Relaxed structures: NbRh3

Biaxial strain was applied to NbRh3 in the (110) plane. Positive strain is tensile. The atoms and the rest of the lattice relaxed, so that the only stress is the imposed one.

NbRh3 (Pm-3m), relaxed in r2SCAN-L (VASP):
{"group": "Pm-3m", "cell": {"a": 3.89}, "sites": [["Nb", "1a", 0, 0, 0], ["Rh", "3c", 0, 0.5, 0.5]]}

NbRh3 (Pm-3m), relaxed in HSE12 (our DFT code):
{"group": "Pm-3m", "cell": {"a": 3.838}, "sites": [["Nb", "1a", 0, 0, 0], ["Rh", "3c", 0, 0.5, 0.5]]}

NbRh3 (Pm-3m), -3% biaxial strain in the (110) plane, relaxed in r2SCAN (our DFT code):
{"group": "Cmmm", "cell": {"a": 5.304, "b": 5.588, "c": 3.75}, "sites": [["Nb", "2a", 0, 0, 0], ["Rh", "2b", 0, 0.5, 0], ["Rh", "4f", 0.25, 0.25, 0.5]]}

NbRh3 (Pm-3m), -3% biaxial strain in the (110) plane, relaxed in PBEsol (our DFT code):
{"group": "Cmmm", "cell": {"a": 5.275, "b": 5.557, "c": 3.73}, "sites": [["Nb", "2a", 0, 0, 0], ["Rh", "2b", 0, 0.5, 0], ["Rh", "4f", 0.25, 0.25, 0.5]]}

NbRh3 (Pm-3m), -3% biaxial strain in the (110) plane, relaxed in r2SCAN-L (VASP):
{"group": "Cmmm", "cell": {"a": 5.336, "b": 5.624, "c": 3.773}, "sites": [["Nb", "2a", 0, 0, 0], ["Rh", "2b", 0, 0.5, 0], ["Rh", "4f", 0.25, 0.25, 0.5]]}

NbRh3 (Pm-3m), -3% biaxial strain in the (110) plane, relaxed in HSE06 (our DFT code):
{"group": "Cmmm", "cell": {"a": 5.274, "b": 5.558, "c": 3.73}, "sites": [["Nb", "2a", 0, 0, 0], ["Rh", "2b", 0, 0.5, 0], ["Rh", "4f", 0.25, 0.25, 0.5]]}

NbRh3 (Pm-3m), -3% biaxial strain in the (110) plane, relaxed in HSE12 (our DFT code):
{"group": "Cmmm", "cell": {"a": 5.265, "b": 5.545, "c": 3.723}, "sites": [["Nb", "2a", 0, 0, 0], ["Rh", "2b", 0, 0.5, 0], ["Rh", "4f", 0.25, 0.25, 0.5]]}

NbRh3 (Pm-3m), -1.5% biaxial strain in the (110) plane, relaxed in r2SCAN (our DFT code):
{"group": "Cmmm", "cell": {"a": 5.386, "b": 5.523, "c": 3.808}, "sites": [["Nb", "2a", 0, 0, 0], ["Rh", "2b", 0, 0.5, 0], ["Rh", "4f", 0.25, 0.25, 0.5]]}

NbRh3 (Pm-3m), -1.5% biaxial strain in the (110) plane, relaxed in PBEsol (our DFT code):
{"group": "Cmmm", "cell": {"a": 5.357, "b": 5.492, "c": 3.788}, "sites": [["Nb", "2a", 0, 0, 0], ["Rh", "2b", 0, 0.5, 0], ["Rh", "4f", 0.25, 0.25, 0.5]]}

NbRh3 (Pm-3m), -1.5% biaxial strain in the (110) plane, relaxed in r2SCAN-L (VASP):
{"group": "Cmmm", "cell": {"a": 5.418, "b": 5.556, "c": 3.831}, "sites": [["Nb", "2a", 0, 0, 0], ["Rh", "2b", 0, 0.5, 0], ["Rh", "4f", 0.25, 0.25, 0.5]]}

NbRh3 (Pm-3m), -1.5% biaxial strain in the (110) plane, relaxed in HSE06 (our DFT code):
{"group": "Cmmm", "cell": {"a": 5.356, "b": 5.491, "c": 3.787}, "sites": [["Nb", "2a", 0, 0, 0], ["Rh", "2b", 0, 0.5, 0], ["Rh", "4f", 0.25, 0.25, 0.5]]}

NbRh3 (Pm-3m), -1.5% biaxial strain in the (110) plane, relaxed in HSE12 (our DFT code):
{"group": "Cmmm", "cell": {"a": 5.347, "b": 5.48, "c": 3.781}, "sites": [["Nb", "2a", 0, 0, 0], ["Rh", "2b", 0, 0.5, 0], ["Rh", "4f", 0.25, 0.25, 0.5]]}

NbRh3 (Pm-3m), +1.5% biaxial strain in the (110) plane, relaxed in r2SCAN (our DFT code):
{"group": "Cmmm", "cell": {"a": 5.421, "b": 5.55, "c": 3.924}, "sites": [["Nb", "2a", 0, 0, 0], ["Rh", "2b", 0, 0.5, 0], ["Rh", "4f", 0.25, 0.25, 0.5]]}

NbRh3 (Pm-3m), +1.5% biaxial strain in the (110) plane, relaxed in PBEsol (our DFT code):
{"group": "Cmmm", "cell": {"a": 5.392, "b": 5.52, "c": 3.903}, "sites": [["Nb", "2a", 0, 0, 0], ["Rh", "2b", 0, 0.5, 0], ["Rh", "4f", 0.25, 0.25, 0.5]]}

NbRh3 (Pm-3m), +1.5% biaxial strain in the (110) plane, relaxed in r2SCAN-L (VASP):
{"group": "Cmmm", "cell": {"a": 5.453, "b": 5.583, "c": 3.948}, "sites": [["Nb", "2a", 0, 0, 0], ["Rh", "2b", 0, 0.5, 0], ["Rh", "4f", 0.25, 0.25, 0.5]]}

NbRh3 (Pm-3m), +1.5% biaxial strain in the (110) plane, relaxed in HSE06 (our DFT code):
{"group": "Cmmm", "cell": {"a": 5.393, "b": 5.519, "c": 3.903}, "sites": [["Nb", "2a", 0, 0, 0], ["Rh", "2b", 0, 0.5, 0], ["Rh", "4f", 0.25, 0.25, 0.5]]}

NbRh3 (Pm-3m), +1.5% biaxial strain in the (110) plane, relaxed in HSE12 (our DFT code):
{"group": "Cmmm", "cell": {"a": 5.384, "b": 5.51, "c": 3.896}, "sites": [["Nb", "2a", 0, 0, 0], ["Rh", "2b", 0, 0.5, 0], ["Rh", "4f", 0.25, 0.25, 0.5]]}

NbRh3 (Pm-3m), +3% biaxial strain in the (110) plane, relaxed in r2SCAN (our DFT code):
{"group": "Cmmm", "cell": {"a": 5.38, "b": 5.632, "c": 3.982}, "sites": [["Nb", "2a", 0, 0, 0], ["Rh", "2b", 0, 0.5, 0], ["Rh", "4f", 0.25, 0.25, 0.5]]}

NbRh3 (Pm-3m), +3% biaxial strain in the (110) plane, relaxed in PBEsol (our DFT code):
{"group": "Cmmm", "cell": {"a": 5.352, "b": 5.602, "c": 3.961}, "sites": [["Nb", "2a", 0, 0, 0], ["Rh", "2b", 0, 0.5, 0], ["Rh", "4f", 0.25, 0.25, 0.5]]}

NbRh3 (Pm-3m), +3% biaxial strain in the (110) plane, relaxed in WC (GPAW):
{"group": "Cmmm", "cell": {"a": 5.371, "b": 5.622, "c": 3.976}, "sites": [["Nb", "2a", 0, 0, 0], ["Rh", "2b", 0, 0.5, 0], ["Rh", "4f", 0.25, 0.25, 0.5]]}

NbRh3 (Pm-3m), +3% biaxial strain in the (110) plane, relaxed in r2SCAN-L (VASP):
{"group": "Cmmm", "cell": {"a": 5.412, "b": 5.666, "c": 4.006}, "sites": [["Nb", "2a", 0, 0, 0], ["Rh", "2b", 0, 0.5, 0], ["Rh", "4f", 0.25, 0.25, 0.5]]}

NbRh3 (Pm-3m), +3% biaxial strain in the (110) plane, relaxed in HSE06 (our DFT code):
{"group": "Cmmm", "cell": {"a": 5.352, "b": 5.601, "c": 3.96}, "sites": [["Nb", "2a", 0, 0, 0], ["Rh", "2b", 0, 0.5, 0], ["Rh", "4f", 0.25, 0.25, 0.5]]}

NbRh3 (Pm-3m), +3% biaxial strain in the (110) plane, relaxed in HSE12 (our DFT code):
{"group": "Cmmm", "cell": {"a": 5.344, "b": 5.591, "c": 3.953}, "sites": [["Nb", "2a", 0, 0, 0], ["Rh", "2b", 0, 0.5, 0], ["Rh", "4f", 0.25, 0.25, 0.5]]}

NbRh3 (Pm-3m), +3% biaxial strain in the (110) plane, other dimensions held, relaxed in r2SCAN (our DFT code):
{"group": "Cmmm", "cell": {"a": 5.468, "b": 5.632, "c": 3.982}, "sites": [["Nb", "2a", 0, 0, 0], ["Rh", "2b", 0, 0.5, 0], ["Rh", "4f", 0.25, 0.25, 0.5]]}

NbRh3 (Pm-3m), +3% biaxial strain in the (110) plane, other dimensions held, relaxed in PBEsol (our DFT code):
{"group": "Cmmm", "cell": {"a": 5.438, "b": 5.602, "c": 3.961}, "sites": [["Nb", "2a", 0, 0, 0], ["Rh", "2b", 0, 0.5, 0], ["Rh", "4f", 0.25, 0.25, 0.5]]}

NbRh3 (Pm-3m), +3% biaxial strain in the (110) plane, other dimensions held, relaxed in r2SCAN-L (VASP):
{"group": "Cmmm", "cell": {"a": 5.501, "b": 5.666, "c": 4.006}, "sites": [["Nb", "2a", 0, 0, 0], ["Rh", "2b", 0, 0.5, 0], ["Rh", "4f", 0.25, 0.25, 0.5]]}

NbRh3 (Pm-3m), +3% biaxial strain in the (110) plane, other dimensions held, relaxed in HSE06 (our DFT code):
{"group": "Cmmm", "cell": {"a": 5.438, "b": 5.601, "c": 3.96}, "sites": [["Nb", "2a", 0, 0, 0], ["Rh", "2b", 0, 0.5, 0], ["Rh", "4f", 0.25, 0.25, 0.5]]}

NbRh3 (Pm-3m), +3% biaxial strain in the (110) plane, other dimensions held, relaxed in HSE12 (our DFT code):
{"group": "Cmmm", "cell": {"a": 5.428, "b": 5.591, "c": 3.953}, "sites": [["Nb", "2a", 0, 0, 0], ["Rh", "2b", 0, 0.5, 0], ["Rh", "4f", 0.25, 0.25, 0.5]]}
